Relaxed structures: HgZn3S2Te2

Biaxial strain was applied to HgZn3S2Te2 in the (0001) plane. Positive strain is tensile. Indices refer to the conventional cell of the ordered crystal (P3m1). The atoms and the rest of the lattice relaxed, so that the only stress is the imposed one.

HgZn3S2Te2 (P3m1), relaxed in PBEsol (VASP):
{"group": "P3m1", "cell": {"a": 4.133, "c": 27.136}, "sites": [["Hg", "1a", 0, 0, 0.1203], ["Hg", "1c", "2/3", "1/3", 0.752], ["S", "1a", 0, 0, 0.7186], ["S", "1c", "2/3", "1/3", 0.0867], ["S", "1c", "2/3", "1/3", 0.3451], ["S", "1c", "2/3", "1/3", 0.8457], ["Te", "1a", 0, 0, 0.223], ["Te", "1a", 0, 0, 0.4647], ["Te", "1a", 0, 0, 0.9651], ["Te", "1c", "2/3", "1/3", 0.597], ["Zn", "1a", 0, 0, 0.3676], ["Zn", "1a", 0, 0, 0.6337], ["Zn", "1a", 0, 0, 0.8682], ["Zn", "1c", "2/3", "1/3", 0.0017], ["Zn", "1c", "2/3", "1/3", 0.2596], ["Zn", "1c", "2/3", "1/3", 0.5009]]}

HgZn3S2Te2 (P3m1), -1% biaxial strain in the (0001) plane, relaxed in PBEsol (VASP):
{"group": "P3m1", "cell": {"a": 4.091, "c": 27.316}, "sites": [["Hg", "1a", 0, 0, 0.121], ["Hg", "1c", "2/3", "1/3", 0.7527], ["S", "1a", 0, 0, 0.7182], ["S", "1c", "2/3", "1/3", 0.0863], ["S", "1c", "2/3", "1/3", 0.3448], ["S", "1c", "2/3", "1/3", 0.8455], ["Te", "1a", 0, 0, 0.2226], ["Te", "1a", 0, 0, 0.4642], ["Te", "1a", 0, 0, 0.9647], ["Te", "1c", "2/3", "1/3", 0.5965], ["Zn", "1a", 0, 0, 0.3678], ["Zn", "1a", 0, 0, 0.634], ["Zn", "1a", 0, 0, 0.8685], ["Zn", "1c", "2/3", "1/3", 0.0021], ["Zn", "1c", "2/3", "1/3", 0.26], ["Zn", "1c", "2/3", "1/3", 0.5013]]}

HgZn3S2Te2 (P3m1), -2% biaxial strain in the (0001) plane, relaxed in PBEsol (VASP):
{"group": "P3m1", "cell": {"a": 4.05, "c": 27.497}, "sites": [["Hg", "1a", 0, 0, 0.1216], ["Hg", "1c", "2/3", "1/3", 0.7533], ["S", "1a", 0, 0, 0.7177], ["S", "1c", "2/3", "1/3", 0.0859], ["S", "1c", "2/3", "1/3", 0.3445], ["S", "1c", "2/3", "1/3", 0.8452], ["Te", "1a", 0, 0, 0.2223], ["Te", "1a", 0, 0, 0.4637], ["Te", "1a", 0, 0, 0.9642], ["Te", "1c", "2/3", "1/3", 0.596], ["Zn", "1a", 0, 0, 0.3681], ["Zn", "1a", 0, 0, 0.6343], ["Zn", "1a", 0, 0, 0.8687], ["Zn", "1c", "2/3", "1/3", 0.0024], ["Zn", "1c", "2/3", "1/3", 0.2604], ["Zn", "1c", "2/3", "1/3", 0.5017]]}

HgZn3S2Te2 (P3m1), -3% biaxial strain in the (0001) plane, relaxed in PBEsol (VASP):
{"group": "P3m1", "cell": {"a": 4.009, "c": 27.687}, "sites": [["Hg", "1a", 0, 0, 0.1223], ["Hg", "1c", "2/3", "1/3", 0.7539], ["S", "1a", 0, 0, 0.7171], ["S", "1c", "2/3", "1/3", 0.0854], ["S", "1c", "2/3", "1/3", 0.3443], ["S", "1c", "2/3", "1/3", 0.8449], ["Te", "1a", 0, 0, 0.222], ["Te", "1a", 0, 0, 0.4632], ["Te", "1a", 0, 0, 0.9637], ["Te", "1c", "2/3", "1/3", 0.5954], ["Zn", "1a", 0, 0, 0.3684], ["Zn", "1a", 0, 0, 0.6345], ["Zn", "1a", 0, 0, 0.8691], ["Zn", "1c", "2/3", "1/3", 0.0027], ["Zn", "1c", "2/3", "1/3", 0.2609], ["Zn", "1c", "2/3", "1/3", 0.502]]}

HgZn3S2Te2 (P3m1), -3% biaxial strain in the (0001) plane, other dimensions held, relaxed in PBEsol (VASP):
{"group": "P3m1", "cell": {"a": 4.009, "c": 27.136}, "sites": [["Hg", "1a", 0, 0, 0.1218], ["Hg", "1c", "2/3", "1/3", 0.7536], ["S", "1a", 0, 0, 0.7177], ["S", "1c", "2/3", "1/3", 0.0859], ["S", "1c", "2/3", "1/3", 0.3449], ["S", "1c", "2/3", "1/3", 0.8456], ["Te", "1a", 0, 0, 0.2224], ["Te", "1a", 0, 0, 0.4635], ["Te", "1a", 0, 0, 0.9639], ["Te", "1c", "2/3", "1/3", 0.5958], ["Zn", "1a", 0, 0, 0.3678], ["Zn", "1a", 0, 0, 0.6343], ["Zn", "1a", 0, 0, 0.8684], ["Zn", "1c", "2/3", "1/3", 0.0023], ["Zn", "1c", "2/3", "1/3", 0.2607], ["Zn", "1c", "2/3", "1/3", 0.5016]]}
